Relaxed structures: Pt2NCl

Biaxial strain was applied to Pt2NCl in the (001) plane. Positive strain is tensile. Indices refer to the conventional cell of the ordered crystal (P42). The atoms and the rest of the lattice relaxed, so that the only stress is the imposed one.

Pt2NCl (P42), +0.5% biaxial strain in the (001) plane, relaxed in PBE (VASP):
{"group": "P4_2", "cell": {"a": 7.549, "c": 5.935}, "sites": [["Cl", "4d", 0.2237, 0.4351, 0.8077], ["N", "4d", 0.011, 0.2521, 0.1959], ["Pt", "2a", 0, 0, 0.1672], ["Pt", "2c", 0, 0.5, 0.1041], ["Pt", "4d", 0.0808, 0.3313, 0.4858]]}

Pt2NCl (P42), +1% biaxial strain in the (001) plane, relaxed in PBE (VASP):
{"group": "P4_2", "cell": {"a": 7.586, "c": 5.918}, "sites": [["Cl", "4d", 0.2222, 0.4344, 0.8078], ["N", "4d", 0.0092, 0.2518, 0.1954], ["Pt", "2a", 0, 0, 0.1668], ["Pt", "2c", 0, 0.5, 0.1049], ["Pt", "4d", 0.0792, 0.3305, 0.4859]]}

Pt2NCl (P42), +1.5% biaxial strain in the (001) plane, relaxed in PBE (VASP) (doubtful):
{"group": "P4_2", "cell": {"a": 7.624, "c": 5.901}, "sites": [["Cl", "4d", 0.2207, 0.4336, 0.8079], ["N", "4d", 0.0076, 0.2515, 0.1951], ["Pt", "2a", 0, 0, 0.1662], ["Pt", "2c", 0, 0.5, 0.1056], ["Pt", "4d", 0.0778, 0.3298, 0.486]]}

Pt2NCl (P42), +1.5% biaxial strain in the (001) plane, other dimensions held, relaxed in PBE (VASP):
{"group": "P4_2", "cell": {"a": 7.624, "c": 5.955}, "sites": [["Cl", "4d", 0.217, 0.4304, 0.807], ["N", "4d", 0.0074, 0.2518, 0.1958], ["Pt", "2a", 0, 0, 0.1673], ["Pt", "2c", 0, 0.5, 0.1063], ["Pt", "4d", 0.0747, 0.3291, 0.4854]]}
